Ti2Si3C5 (Cm)

The starting structure is that of SiC (F-43m), with 2/5 of the Si replaced by Ti in one ordered arrangement.

Method
r2SCAN: meta-GGA DFT (VASP), gave the structure
HSE06: hybrid DFT (VASP), at the r2SCAN geometry
PBEsol: plane-wave DFT (VASP), relaxed for itself
PET-OMat-S: machine-learned potential, relaxed for itself

Computing times, on virtual CPUs of a shared AMD EPYC server
Method | k-points | One run
r2SCAN (VASP) | 10×10×10 | not given
r2SCAN (GPAW) | 10×10×10 | 30 min on 8 CPUs
PBEsol (VASP) | 10×10×10 | not given
r2SCAN+rVV10 (VASP) | 10×10×10 | not given
TASK (VASP) | 10×10×10 | not given
HSE06 (VASP) | 6×6×6 | not given
PET-OMat-S | n/a | under 1 s on 1 CPU
One run is the wall time to compute the 10-atom cell from scratch, at fixed geometry with those k-points, plus any analysis of its bands, orbitals and charges, which differs between methods.

The formation energy's elemental references include diamond-cubic C.

Structure
The crystal is monoclinic (Cm). Its primitive cell in extended XYZ format, in Å:
10
Lattice="0 -3.1576 0 -5.2443 1.5788 -0.0058 -1.4382 1.5788 -6.9019" pbc="T T T"
C -1.476 -1.579 -6.798
C -4.687 0 -2.877
C -4.336 1.579 -5.54
C -2.296 -1.579 -1.247
C -1.982 0 -4.266
Si -6.214 1.579 -5.869
Si -3.838 0 -4.563
Si -1.894 0 -0.282
Ti -1.449 -1.579 -3.119
Ti -4.288 -1.579 -1.699

Ti has 4 C at 2.01 to 2.05 Å; Si has 4 C at 1.88 to 1.93 Å.

Properties
Property | r2SCAN | HSE06 | PBEsol | PET-OMat-S
Band gap (eV) | 1.51 | 2.02 | 1.18 | n/a
Formation energy (eV/atom) | −0.251 | n/a | −0.110 | −0.111
Volume per atom (Å³) | 11.43 | n/a | 11.34 | 11.62
Bulk modulus (GPa) | n/a | n/a | n/a | 181

In r2SCAN the gap is indirect; the valence edge is mainly C p and Ti d; the conduction edge is mainly Ti d.

Stability
At 0 K, PET-OMat-S finds no imaginary vibration in a supercell of 80 atoms.